Relaxed structures: CaTiF6

One point defect at a time was put into CaTiF6: Ca vacancy; Ti vacancy. The perfect cell has 32 atoms. Its lattice was held, and the atoms relaxed.

A neutral Ca vacancy in CaTiF6 (R-3), 32-atom cell, spin-polarized, relaxed in PBEsol (GPAW):
{"group": "R-3", "cell": {"a": 11.552, "c": 14.278}, "sites": [["Ca", "9e", 0, 0.5, 0], ["F", "18f", 0.0132, 0.2741, 0.7585], ["F", "18f", 0.0158, 0.7752, 0.7559], ["F", "18f", 0.0585, 0.9069, 0.4242], ["F", "18f", 0.0757, 0.1836, 0.9079], ["Ti", "3b", 0, 0, 0.5], ["Ti", "9d", 0, 0.5, 0.5]]}
